TiNb2Sn (F-43m)

The starting structure is a calculated one from the Open Quantum Materials Database.

Method
We optimised the atoms and lattice with plane-wave r2SCAN in VASP, keeping the symmetry. For comparison we relaxed it with PBEsol (GPAW) and the machine-learned potential MACE-MPA-0.

Computing times, on virtual CPUs of a shared Intel Xeon server
Method | k-points | One run
r2SCAN (VASP) | 8×8×8 | not given
r2SCAN (GPAW) | 8×8×8 | 64 s on 4 CPUs
PBEsol (GPAW) | 8×8×8 | 37 s on 2 CPUs
MACE-MPA-0 | n/a | under 1 s on 1 CPU
One run is the wall time to compute the 4-atom cell from scratch, at fixed geometry with those k-points, plus any analysis of its bands, orbitals and charges, which differs between methods.

Structure
The crystal is cubic, F-43m (No. 216), with a = 6.633 Å. Its sites are Ti 4a (0, 0, 0); Nb 4b (0, 0, 1/2), 4c (1/4, 1/4, 1/4); Sn 4d (1/4, 1/4, 3/4).

Properties
Formation energy (eV/atom): r2SCAN gives −0.205, PBEsol gives −0.203, MACE-MPA-0 gives −0.145
Volume per atom (Å³): r2SCAN gives 18.24, PBEsol gives 17.74, MACE-MPA-0 gives 18.06
Bulk modulus (GPa): PBEsol gives 162, MACE-MPA-0 gives 161
Shear modulus (GPa): PBEsol gives 31, MACE-MPA-0 gives 35
Debye temperature from elasticity (K): PBEsol gives 251, MACE-MPA-0 gives 266
Highest TO phonon at Γ (cm⁻¹): PBEsol gives 242, MACE-MPA-0 gives 235

It has no band gap in r2SCAN.

Stability
At 0 K, PBEsol finds no imaginary vibration at the zone centre.